Relaxed structures: WP2

In WP2, one W atom in 12 was replaced by Al, Ge or Sr. All runs used one cell of 36 atoms, in which the atoms and the lattice relaxed.

WP2 (Cmc21), relaxed in HISS:
{"group": "Cmc2_1", "cell": {"a": 3.156, "b": 11.081, "c": 4.943}, "sites": [["P", "4a", 0, 0.2993, 0.3006], ["P", "4a", 0, 0.4307, 0.6167], ["W", "4a", 0, 0.093, 0.4996]]}

Al substituting for W in WP2 (Cmc21), 1 in 12, relaxed in r2SCAN:
36
Lattice="-4.8117 -5.5953 4.9844 4.8117 5.5934 4.9822 -4.8117 5.5934 4.9822" pbc="T T T"
P -1.604 -0.802 1.918
W -0.035 1.027 2.496
P -3.205 3.345 3.49
P -0.003 3.345 3.49
P -1.604 0.769 4.412
W -3.216 -1.039 5.006
W 1.613 4.546 4.99
W -1.604 4.555 5.016
P -3.279 -3.322 5.972
P -4.818 2.212 5.957
P -1.604 2.235 5.997
P 1.61 2.212 5.957
P -3.288 4.777 6.841
P 0.08 4.777 6.841
P -4.815 -0.773 6.906
P -1.604 -0.773 6.93
Al -1.604 6.786 7.311
W -6.416 1.039 7.488
W -3.207 1.043 7.497
W -0.001 1.043 7.497
W 1.639 6.62 7.478
P -6.416 3.338 8.494
P -3.198 3.37 8.475
P -0.01 3.37 8.475
P -1.604 8.945 8.51
P -3.226 6.326 9.346
P 0.018 6.326 9.346
P -7.993 0.781 9.398
P -4.838 0.781 9.398
P -1.604 0.787 9.395
W -4.804 4.555 9.988
W -1.604 4.551 9.988
W -0.009 10.14 9.972
P -4.74 2.271 10.954
P -1.604 2.26 10.957
P -3.205 4.821 11.889

Al substituting for W in WP2 (Cmc21), 1 in 12, relaxed in PBEsol:
36
Lattice="-4.7575 -5.5746 4.9479 4.7575 5.5734 4.9465 -4.7575 5.5734 4.9465" pbc="T T T"
P -1.586 -0.812 1.902
W -0.037 1.024 2.471
P -3.167 3.306 3.47
P -0.005 3.306 3.47
P -1.586 0.778 4.383
W 1.594 4.533 4.943
W -3.179 -1.029 4.963
W -1.586 4.543 4.976
P -3.246 -3.282 5.936
P -4.763 2.234 5.92
P 1.591 2.234 5.92
P -1.586 2.256 5.959
P -3.252 4.752 6.799
P 0.08 4.752 6.799
P -4.761 -0.777 6.856
P -1.586 -0.782 6.881
Al -1.586 6.709 7.251
W -6.343 1.034 7.428
W -3.172 1.04 7.438
W 0.001 1.04 7.438
W 1.623 6.597 7.418
P -6.343 3.301 8.44
P -3.166 3.33 8.422
P -0.006 3.33 8.422
P -1.586 8.875 8.452
P -7.906 0.789 9.331
P -4.781 0.789 9.331
P -1.586 0.794 9.328
P -3.187 6.321 9.276
P 0.016 6.321 9.276
W -4.75 4.545 9.91
W -1.586 4.545 9.903
W -0.008 10.106 9.89
P -4.684 2.292 10.883
P -1.586 2.284 10.881
P -3.169 4.796 11.803

Al substituting for W in WP2 (Cmc21), 1 in 12, relaxed in HSE06:
36
Lattice="-4.778 -5.5767 4.9555 4.778 5.569 4.9469 -4.778 5.569 4.9469" pbc="T T T"
P -1.593 -0.804 1.908
W -0.03 1.017 2.473
P -3.184 3.32 3.465
P -0.002 3.32 3.465
P -1.593 0.764 4.388
W 1.6 4.527 4.949
W -3.193 -1.032 4.971
W -1.593 4.543 4.985
P -3.263 -3.298 5.936
P -4.784 2.21 5.915
P 1.598 2.21 5.915
P -1.593 2.233 5.957
P -3.275 4.738 6.797
P 0.09 4.738 6.797
P -4.779 -0.775 6.867
P -1.593 -0.778 6.893
Al -1.593 6.749 7.221
W -6.371 1.028 7.439
W -3.185 1.033 7.448
W -0.001 1.033 7.448
W 1.622 6.586 7.42
P -6.371 3.313 8.439
P -3.175 3.341 8.426
P -0.01 3.341 8.426
P -1.593 8.888 8.453
P -7.937 0.782 9.339
P -4.805 0.782 9.339
P -1.593 0.783 9.343
P -3.205 6.299 9.282
P 0.02 6.299 9.282
W -4.77 4.537 9.918
W -1.593 4.536 9.919
W -0.008 10.096 9.896
P -4.7 2.271 10.883
P -1.593 2.258 10.892
P -3.184 4.794 11.814

Ge substituting for W in WP2 (Cmc21), 1 in 12, relaxed in r2SCAN:
36
Lattice="-4.8327 -5.6236 5.0034 4.8327 5.6029 4.9801 -4.8327 5.6029 4.9801" pbc="T T T"
P -1.611 -0.828 1.928
W -0.057 1.009 2.516
P -3.219 3.339 3.501
P -0.003 3.339 3.501
P -1.611 0.752 4.439
W -3.231 -1.055 5.031
W 1.626 4.54 4.996
W -1.611 4.558 5.005
P -3.403 -3.336 5.968
P -4.842 2.186 5.956
P -1.611 2.233 6.01
P 1.62 2.186 5.956
P -3.31 4.767 6.841
P 0.088 4.767 6.841
P -4.841 -0.794 6.935
P -1.611 -0.762 6.927
Ge -1.611 7.009 7.151
W -6.444 1.023 7.516
W -3.224 1.034 7.517
W 0.002 1.034 7.517
W 1.668 6.612 7.496
P -6.444 3.33 8.514
P -3.205 3.376 8.486
P -0.017 3.376 8.486
P -1.611 9.024 8.503
P -3.231 6.29 9.345
P 0.009 6.29 9.345
P -8.038 0.756 9.408
P -4.85 0.756 9.408
P -1.611 0.766 9.41
W -4.824 4.548 10.011
W -1.611 4.532 10.034
W -0.015 10.143 9.976
P -4.652 2.267 10.948
P -1.611 2.227 10.983
P -3.214 4.809 11.915

Ge substituting for W in WP2 (Cmc21), 1 in 12, relaxed in PBEsol:
36
Lattice="-4.7746 -5.5951 4.97 4.7746 5.5779 4.9507 -4.7746 5.5779 4.9507" pbc="T T T"
P -1.592 -0.835 1.913
W -0.055 1.007 2.499
P -3.182 3.299 3.486
P -0.001 3.299 3.486
P -1.592 0.763 4.417
W -3.194 -1.04 4.996
W -1.592 4.543 4.967
W 1.604 4.526 4.958
P -3.38 -3.291 5.93
P -4.782 2.209 5.925
P 1.599 2.209 5.925
P -1.592 2.257 5.977
P -3.265 4.743 6.806
P 0.082 4.743 6.806
P -4.782 -0.793 6.894
P -1.592 -0.783 6.894
Ge -1.592 6.889 7.072
W 1.647 6.585 7.45
W -6.366 1.025 7.465
W -3.183 1.03 7.463
W 0 1.03 7.463
P -3.167 3.337 8.442
P -0.016 3.337 8.442
P -6.366 3.296 8.473
P -1.592 8.924 8.47
P -7.946 0.77 9.348
P -4.786 0.77 9.348
P -3.181 6.287 9.282
P -0.002 6.287 9.282
P -1.592 0.777 9.351
W -4.764 4.538 9.946
W -0.013 10.104 9.909
W -1.592 4.524 9.965
P -1.592 2.249 10.919
P -4.577 2.287 10.881
P -3.175 4.785 11.844

Ge substituting for W in WP2 (Cmc21), 1 in 12, relaxed in HSE06:
36
Lattice="-4.8009 -5.5957 4.9733 4.8009 5.5734 4.9484 -4.8009 5.5734 4.9484" pbc="T T T"
P -1.6 -0.826 1.919
W -0.053 1.002 2.498
P -3.197 3.315 3.48
P -0.003 3.315 3.48
P -1.6 0.753 4.417
W -3.208 -1.043 4.999
W -1.6 4.545 4.977
W 1.615 4.521 4.96
P -3.393 -3.308 5.929
P -4.809 2.187 5.919
P 1.608 2.187 5.919
P -1.6 2.234 5.974
P -3.299 4.73 6.803
P 0.098 4.73 6.803
P -4.807 -0.79 6.896
P -1.6 -0.776 6.898
Ge -1.6 6.923 7.054
W 1.654 6.575 7.447
W -6.401 1.018 7.467
W -3.2 1.024 7.468
W 0 1.024 7.468
P -3.184 3.347 8.44
P -0.017 3.347 8.44
P -6.401 3.306 8.465
P -1.6 8.937 8.461
P -7.987 0.761 9.349
P -4.815 0.761 9.349
P -3.21 6.266 9.285
P 0.009 6.266 9.285
P -1.6 0.767 9.357
W -4.793 4.531 9.947
W -0.015 10.094 9.908
W -1.6 4.517 9.966
P -1.6 2.228 10.919
P -4.608 2.266 10.878
P -3.195 4.784 11.844

Sr substituting for W in WP2 (Cmc21), 1 in 12, relaxed in r2SCAN:
36
Lattice="-4.8665 -5.6235 5.0136 4.8665 5.6609 5.0554 -4.8665 5.6609 5.0554" pbc="T T T"
P -1.622 -0.804 1.948
W -0.065 1.029 2.552
P -3.261 3.397 3.556
P 0.017 3.397 3.556
P -1.622 0.783 4.482
W -1.622 4.571 5.046
W -3.257 -1.041 5.075
W -4.889 4.633 5.086
W 1.645 4.633 5.086
P -3.712 -3.304 5.848
P -4.857 2.248 6.046
P 1.613 2.248 6.046
P -1.622 2.253 6.063
P -3.371 4.786 6.911
P 0.127 4.786 6.911
P -1.622 -0.755 7.023
P -4.871 -0.744 6.986
Sr -1.622 6.898 7.284
W -6.489 1.083 7.572
W -3.23 1.073 7.577
W -0.014 1.073 7.577
W 1.688 6.69 7.607
P -6.489 3.401 8.617
P -3.222 3.448 8.588
P -0.022 3.448 8.588
P -1.622 9.156 8.748
P -8.068 0.794 9.495
P -4.909 0.794 9.495
P -1.622 0.84 9.484
P -3.32 6.409 9.517
P 0.076 6.409 9.517
W -4.853 4.62 10.131
W -1.622 4.662 10.131
P -4.399 2.357 10.903
P -1.622 2.344 11.055
P -3.24 4.917 12.042

Sr substituting for W in WP2 (Cmc21), 1 in 12, relaxed in PBEsol:
36
Lattice="-4.8106 -5.5818 4.9706 4.8106 5.63 5.0245 -4.8106 5.63 5.0245" pbc="T T T"
P -1.604 -0.82 1.942
W -0.067 1.018 2.542
P -3.22 3.347 3.548
P 0.013 3.347 3.548
P -1.604 0.788 4.471
W -3.231 -1.02 5.034
W -1.604 4.551 5.02
W -4.824 4.607 5.06
W 1.617 4.607 5.06
P -3.762 -3.263 5.774
P -4.794 2.263 6.012
P -1.604 2.274 6.04
P 1.587 2.263 6.012
P -4.818 -0.743 6.934
P -3.306 4.785 6.885
P 0.099 4.785 6.885
P -1.604 -0.785 6.979
Sr -1.604 6.952 7.134
W -6.414 1.081 7.512
W -3.194 1.064 7.522
W -0.013 1.064 7.522
W 1.671 6.648 7.567
P -3.181 3.406 8.532
P -0.026 3.406 8.532
P -6.414 3.357 8.58
P -1.604 9.05 8.746
P -7.983 0.795 9.419
P -4.846 0.795 9.419
P -1.604 0.834 9.421
P -3.247 6.409 9.427
P 0.04 6.409 9.427
W -1.604 4.654 10.042
W -4.786 4.61 10.058
P -4.256 2.367 10.798
P -1.604 2.367 10.973
P -3.199 4.887 11.959

Sr substituting for W in WP2 (Cmc21), 1 in 12, relaxed in HSE06:
36
Lattice="-4.8292 -5.5897 4.9813 4.8292 5.632 5.0286 -4.8292 5.632 5.0286" pbc="T T T"
P -1.61 -0.817 1.945
W -0.063 1.015 2.547
P -3.235 3.365 3.545
P 0.016 3.365 3.545
P -1.61 0.773 4.476
W -3.243 -1.029 5.046
W -1.61 4.556 5.028
W -4.85 4.608 5.064
W 1.631 4.608 5.064
P -3.774 -3.284 5.791
P -4.818 2.246 6.015
P 1.598 2.246 6.015
P -1.61 2.252 6.035
P -3.331 4.779 6.882
P 0.112 4.779 6.882
P -1.61 -0.768 6.995
P -4.833 -0.741 6.952
Sr -1.61 6.937 7.157
W -6.439 1.073 7.53
W -3.206 1.066 7.534
W -0.014 1.066 7.534
W 1.672 6.647 7.575
P -3.193 3.428 8.536
P -0.026 3.428 8.536
P -6.439 3.37 8.583
P -1.61 9.082 8.728
P -8.017 0.79 9.439
P -4.861 0.79 9.439
P -1.61 0.828 9.433
P -3.279 6.393 9.453
P 0.059 6.393 9.453
W -4.805 4.603 10.075
W -1.61 4.654 10.061
P -4.275 2.348 10.819
P -1.61 2.354 10.973
P -3.216 4.891 11.98

Sr substituting for W in WP2 (Cmc21), 1 in 12, relaxed in HISS:
36
Lattice="-4.8202 -5.569 4.9671 4.8202 5.6105 5.0136 -4.8202 5.6105 5.0136" pbc="T T T"
P -1.607 -0.818 1.941
W -0.063 1.007 2.547
P -3.227 3.36 3.537
P 0.014 3.36 3.537
P -1.607 0.759 4.468
W -3.241 -1.027 5.035
W -1.607 4.544 5.019
W -4.846 4.59 5.052
W 1.632 4.59 5.052
P -3.797 -3.284 5.773
P -4.812 2.226 5.998
P -1.607 2.233 6.013
P 1.599 2.226 5.998
P -4.822 -0.736 6.936
P -3.323 4.769 6.859
P 0.109 4.769 6.859
P -1.607 -0.762 6.973
Sr -1.607 6.929 7.122
W -6.427 1.064 7.513
W -3.2 1.062 7.511
W -0.014 1.062 7.511
W 1.67 6.617 7.56
P -3.188 3.429 8.503
P -0.025 3.429 8.503
P -6.427 3.363 8.558
P -1.607 9.06 8.692
P -8.014 0.783 9.416
P -4.84 0.783 9.416
P -1.607 0.818 9.399
P -3.275 6.365 9.43
P 0.062 6.365 9.43
W -4.793 4.583 10.048
W -1.607 4.64 10.031
P -4.237 2.326 10.786
P -1.607 2.339 10.919
P -3.212 4.874 11.95
